Cu2CdSiSe4 (I-42m)

This crystal was built from Cu2ZnGeSe4 (I-42m) by replacing Zn by Cd, then replacing Ge by Si.

Method
Structure relaxed by r2SCAN in the program VASP. Also run on that structure: the hybrid HSE06 (VASP). Relaxed separately: PBEsol (VASP).

Computing times, on virtual CPUs of a shared Intel Xeon server
Method | k-points | One run
r2SCAN (VASP) | 6×6×6 | not given
PBEsol (VASP) | 6×6×6 | not given
rSCAN (GPAW) | 6×6×6 | 5.7 min on 6 CPUs
PBE0 (VASP) | 3×3×3 | not given
HSE06 (VASP) | 3×3×3 | not given
One run is the wall time to compute the 8-atom cell from scratch, at fixed geometry with those k-points, plus any analysis of its bands, orbitals and charges, which differs between methods.

Optical values are for the mean permittivity over polarisations, from direct transitions, broadened by 0.1 eV or more, and lack excitons, local fields and phonons. They have a k-mesh of their own (10×10×10), which can leave them a few per cent off. For HSE06 they come from the transitions of r2SCAN, all moved by the difference between the direct gaps, which can jump by a few tenths of an eV where that gap changes its k-point or its bands. The onset of absorption is not the band gap. In tests on known crystals, it was typically 23% too low in PBEsol and 8% too low in r2SCAN, but 9% too high with the hybrid HSE06. In tests on transparent crystals, the index at 589 nm was typically 11% too high in PBEsol and 6% too high in r2SCAN, and 3 or 4% off with the hybrid HSE06.

Structure
data_Cu2CdSiSe4
_symmetry_space_group_name_H-M 'I-42m'
_symmetry_Int_Tables_number 121
_cell_length_a 5.738
_cell_length_b 5.738
_cell_length_c 10.896
_cell_angle_alpha 90
_cell_angle_beta 90
_cell_angle_gamma 90
loop_
_atom_site_label
_atom_site_fract_x
_atom_site_fract_y
_atom_site_fract_z
Cu1 0 0.5 0.25
Cd1 0 0 0
Si1 0 0 0.5
Se1 0.2774 0.2774 0.1314

Cd has 4 Se at 2.67 Å; Cu has 4 Se at 2.42 Å; Si has 4 Se at 2.30 Å.

Stability
At 0 K, PBEsol finds no imaginary vibration at the zone centre.

Properties
Property | r2SCAN | HSE06 | PBEsol
Band gap (eV) | 0.75 | 1.53 | 0.35
Formation energy (eV/atom) | −0.476 | n/a | −0.365
Volume per atom (Å³) | 22.42 | n/a | 22.00
Onset of strong absorption (10 per μm), in eV | 2.07 | 2.70 | 1.70
Reflectance at 589 nm (%) | 29.2 | 24.9 | 31.8
Refractive index at 589 nm | 3.27 | 2.98 | 3.34

In r2SCAN the gap is direct; the valence edge is mainly Cu d and Se p. VdW-DF2 in the program VASP disagrees on the volume per atom, giving 25.40 Å³. PBE0 typically makes a semiconductor's gap 0.5 eV too wide. The hybrid PBE0 in the program VASP disagrees on the band gap, giving 2.15 eV.